Relaxed structures: ScCo4Al8

One point defect at a time was put into ScCo4Al8: Co vacancy; Sc-on-Co antisite. The perfect cell has 26 atoms. Its lattice was held, and the atoms relaxed.

ScCo4Al8 (I4/mmm), relaxed in r2SCAN:
{"group": "I4/mmm", "cell": {"a": 8.378, "c": 5.028}, "sites": [["Al", "8i", 0, 0.3354, 0], ["Al", "8j", 0, 0.2209, 0.5], ["Co", "8f", 0.25, 0.25, 0.25], ["Sc", "2a", 0, 0, 0]]}

ScCo4Al8 (I4/mmm), relaxed in r2SCAN+rVV10:
{"group": "I4/mmm", "cell": {"a": 8.365, "c": 5.017}, "sites": [["Al", "8i", 0, 0.3355, 0], ["Al", "8j", 0, 0.2207, 0.5], ["Co", "8f", 0.25, 0.25, 0.25], ["Sc", "2a", 0, 0, 0]]}

A neutral Co vacancy in ScCo4Al8 (I4/mmm), 26-atom cell, relaxed in r2SCAN:
25
Lattice="4.1892 4.1892 -2.5139 -4.1892 4.1892 2.5139 4.1892 -4.1892 7.5417" pbc="T T T"
Co 2.097 2.073 -1.212
Al 4.171 2.34 0.001
Al 2.32 4.181 -0.001
Al 0.017 5.545 0.003
Co -2.041 2.068 1.229
Co 6.23 2.121 1.285
Al -1.371 4.135 2.449
Al 1.869 0.008 2.515
Al 0.018 1.849 2.513
Al 4.208 1.394 2.57
Al 1.371 4.243 2.579
Co 2.092 2.116 3.726
Co -2.095 2.095 3.771
Al 2.819 0.007 5.029
Al 5.559 -0.007 5.026
Al 4.197 2.334 5.043
Al -0.017 2.833 5.025
Al 2.355 4.188 5.042
Sc 0.018 0.042 5.068
Co 2.095 -2.095 6.285
Co 2.095 2.095 6.285
Al 4.17 -1.394 7.486
Al 1.834 0.002 7.528
Al -0.008 1.855 7.527
Sc 4.171 4.147 7.501

A neutral Co vacancy in ScCo4Al8 (I4/mmm), 26-atom cell, relaxed in PBEsol (doubtful: it relaxed to a cell whose proportions differ from the given one's by over 8%):
25
Lattice="4.1826 4.1826 -2.5135 -4.1826 4.1826 2.5135 4.1826 -4.1826 7.5405" pbc="T T T"
Co 2.094 2.07 -1.215
Al 4.163 2.339 0.006
Al 2.319 4.172 0.003
Al 0.016 5.547 0.005
Co -2.042 2.066 1.231
Co 6.225 2.117 1.283
Al 1.864 0.01 2.511
Al 0.02 1.844 2.507
Al -1.381 4.135 2.455
Al 4.196 1.404 2.562
Al 1.381 4.23 2.572
Co 2.089 2.112 3.728
Co -2.091 2.091 3.77
Al 2.804 0.008 5.027
Al 5.561 -0.008 5.027
Al 4.19 2.332 5.042
Al -0.016 2.818 5.022
Al 2.352 4.181 5.041
Sc 0.017 0.042 5.067
Co 2.091 -2.091 6.284
Co 2.091 2.091 6.284
Al 4.169 -1.404 7.492
Al 1.83 0.001 7.526
Al -0.007 1.851 7.526
Sc 4.165 4.14 7.5

A neutral Co vacancy in ScCo4Al8 (I4/mmm), 26-atom cell, relaxed in r2SCAN+rVV10:
25
Lattice="4.1825 4.1825 -2.5083 -4.1825 4.1825 2.5083 4.1825 -4.1825 7.5248" pbc="T T T"
Co 2.094 2.069 -1.209
Al 4.164 2.338 0.002
Al 2.318 4.174 0
Al 0.017 5.535 0.003
Co -2.039 2.065 1.227
Co 6.222 2.118 1.281
Al -1.37 4.13 2.445
Al 1.864 0.009 2.508
Al 0.019 1.845 2.506
Al 4.2 1.392 2.562
Al 1.37 4.235 2.571
Co 2.089 2.113 3.717
Co -2.091 2.091 3.762
Al 2.815 0.007 5.017
Al 5.55 -0.007 5.016
Al 4.19 2.332 5.031
Al -0.017 2.83 5.013
Al 2.352 4.181 5.03
Sc 0.019 0.043 5.056
Co 2.091 -2.091 6.271
Co 2.091 2.091 6.271
Al 4.165 -1.392 7.471
Al 1.83 0.001 7.511
Al -0.008 1.85 7.51
Sc 4.164 4.14 7.485

A neutral Sc-on-Co antisite in ScCo4Al8 (I4/mmm), 26-atom cell, relaxed in r2SCAN:
26
Lattice="4.1892 4.1892 -2.5139 -4.1892 4.1892 2.5139 4.1892 -4.1892 7.5417" pbc="T T T"
Co 2.095 2.099 -1.225
Al 4.267 2.407 -0.106
Al 2.262 4.281 -0.123
Sc 2.095 2.095 1.257
Al -1.335 4.059 2.365
Al 1.928 -0.092 2.636
Al 4.325 1.329 2.615
Al -0.077 1.782 2.62
Sc 4.189 4.188 2.567
Al 1.335 4.32 2.663
Co 2.095 2.09 3.739
Co 2.101 -2.088 3.812
Co -2.095 2.095 3.771
Al 5.555 -0.002 4.958
Al 4.192 2.32 5.038
Al 2.823 0.002 5.098
Al 0.032 2.792 5.055
Al 2.41 4.174 5.053
Co 6.277 2.088 6.244
Co 2.095 -2.095 6.285
Co 2.095 2.095 6.285
Al 4.053 -1.329 7.441
Al 1.779 0.015 7.517
Al 4.158 1.397 7.514
Al -0.003 1.869 7.531
Sc 0 0.001 10.002

A neutral Sc-on-Co antisite in ScCo4Al8 (I4/mmm), 26-atom cell, relaxed in PBEsol (doubtful: it relaxed to a cell whose proportions differ from the given one's by over 8%):
26
Lattice="4.1826 4.1826 -2.5135 -4.1826 4.1826 2.5135 4.1826 -4.1826 7.5405" pbc="T T T"
Co 2.09 2.095 -1.225
Al 4.257 2.407 -0.097
Al 2.255 4.271 -0.114
Sc 2.091 2.091 1.257
Al -1.345 4.057 2.379
Al 1.927 -0.088 2.628
Al 4.317 1.339 2.599
Al -0.075 1.775 2.61
Sc 4.178 4.179 2.562
Al 1.345 4.308 2.648
Co 2.093 2.088 3.739
Co 2.105 -2.086 3.81
Co -2.091 2.091 3.77
Al 5.559 -0.003 4.959
Al 4.183 2.315 5.034
Al 2.409 4.168 5.049
Al 2.806 0.003 5.095
Al 0.035 2.775 5.05
Co 6.26 2.086 6.244
Co 2.091 -2.091 6.284
Co 2.091 2.091 6.284
Al 4.048 -1.339 7.455
Al 1.773 0.015 7.518
Al 4.148 1.408 7.517
Al -0.001 1.868 7.533
Sc 0.004 0.004 10.005

A neutral Sc-on-Co antisite in ScCo4Al8 (I4/mmm), 26-atom cell, relaxed in r2SCAN+rVV10:
26
Lattice="4.1825 4.1825 -2.5083 -4.1825 4.1825 2.5083 4.1825 -4.1825 7.5248" pbc="T T T"
Co 2.091 2.096 -1.224
Al 4.259 2.405 -0.104
Al 2.26 4.273 -0.121
Sc 2.091 2.091 1.254
Al -1.332 4.053 2.362
Al 1.923 -0.091 2.629
Al 4.318 1.327 2.607
Al -0.077 1.777 2.613
Al 1.332 4.312 2.655
Co 2.091 2.087 3.732
Co 2.098 -2.085 3.803
Co -2.091 2.091 3.762
Al 5.546 -0.002 4.947
Al 4.185 2.317 5.027
Al 0.031 2.789 5.043
Al 2.407 4.168 5.041
Sc 0 -0.001 5.069
Al 2.819 0.002 5.086
Co 6.267 2.085 6.23
Co 2.091 -2.091 6.271
Co 2.091 2.091 6.271
Al 4.047 -1.327 7.426
Al 1.775 0.015 7.501
Al 4.152 1.394 7.498
Al -0.003 1.865 7.514
Sc 0 0.001 9.981
